Trigonal SnSb2O4 from first principles

The starting structure is that of SnSb2Te4 (R-3m), with Te replaced by O.

PBE+D3(BJ): plane-wave DFT, gave the structure
r2SCAN+D3(BJ): meta-GGA DFT, relaxed for itself

Computing times, on virtual CPUs of a shared Intel Xeon (Granite Rapids) server
Method | k-points | One run
PBE+D3(BJ) | 13×13×13 | 3.3 min on 1 CPU
r2SCAN+D3(BJ) | 13×13×13 | 1.7 min on 2 CPUs
One run is the wall time to compute the 7-atom cell from scratch, at fixed geometry with those k-points, plus any analysis of its bands, orbitals and charges, which differs between methods.

A machine-learned potential finds that this structure, once disturbed, distorts and gains at least 357 meV per atom. The density of states is a broadened average over interpolated bands, and can be 20% or more from the value at the Fermi level itself.

Method | Formation energy (eV/atom) | Volume per atom (Å³) | Density of states at E_F (states/eV per atom) | Highest phonon at Γ (cm⁻¹)
PBE+D3(BJ) | −0.889 | 15.94 | 0.17 | 347
r2SCAN+D3(BJ) | −0.814 | 15.71 | 0.16 | n/a

It has no band gap in PBE+D3(BJ).

At 0 K, PBE+D3(BJ) finds it unstable, with imaginary vibration at the zone centre (down to 164i cm⁻¹).

{"space_group": "R-3m (No. 166, hexagonal axes)", "abc_angstrom": [3.537, 3.537, 30.881], "angles": [90, 90, 120], "sites": [["O", "6c", 0, 0, 0.126], ["O", "6c", 0, 0, 0.2869], ["Sn", "3a", 0, 0, 0], ["Sb", "6c", 0, 0, 0.4314]]}